Relaxed structures: BaCd2As2

Superlattices of BaCd2As2 and SrCd2As2 were built with (0001) interfaces. Each has n planes of Ba and then n of Sr, and n was varied. Indices refer to the conventional cell of the ordered crystal (P-3m1). Each stands free: its atoms and lattice relaxed, so the two kinds of layer share one in-plane lattice. The two pure crystals are given unstrained, in the same structure.

BaSrCd4As4 (P-3m1), 1 + 1 superlattice, relaxed in PBE (VASP):
{"group": "P-3m1", "cell": {"a": 4.557, "c": 15.241}, "sites": [["As", "2d", "1/3", "2/3", 0.3664], ["As", "2d", "1/3", "2/3", 0.8781], ["Ba", "1b", 0, 0, 0.5], ["Cd", "2d", "1/3", "2/3", 0.179], ["Cd", "2d", "1/3", "2/3", 0.6899], ["Sr", "1a", 0, 0, 0]]}

BaSrCd4As4 (P-3m1), 2 + 2 superlattice, relaxed in r2SCAN (VASP):
{"group": "P-3m1", "cell": {"a": 4.518, "c": 30.374}, "sites": [["As", "2d", "1/3", "2/3", 0.0609], ["As", "2d", "1/3", "2/3", 0.3046], ["As", "2d", "1/3", "2/3", 0.5605], ["As", "2d", "1/3", "2/3", 0.8167], ["Ba", "2c", 0, 0, 0.372], ["Cd", "2d", "1/3", "2/3", 0.2115], ["Cd", "2d", "1/3", "2/3", 0.4671], ["Cd", "2d", "1/3", "2/3", 0.7232], ["Cd", "2d", "1/3", "2/3", 0.9676], ["Sr", "2c", 0, 0, 0.122]]}

BaSrCd4As4 (P-3m1), 2 + 2 superlattice, relaxed in PBE (VASP):
{"group": "P-3m1", "cell": {"a": 4.558, "c": 30.458}, "sites": [["As", "2d", "1/3", "2/3", 0.0614], ["As", "2d", "1/3", "2/3", 0.3055], ["As", "2d", "1/3", "2/3", 0.561], ["As", "2d", "1/3", "2/3", 0.8169], ["Ba", "2c", 0, 0, 0.3722], ["Cd", "2d", "1/3", "2/3", 0.2117], ["Cd", "2d", "1/3", "2/3", 0.467], ["Cd", "2d", "1/3", "2/3", 0.7228], ["Cd", "2d", "1/3", "2/3", 0.9675], ["Sr", "2c", 0, 0, 0.1222]]}
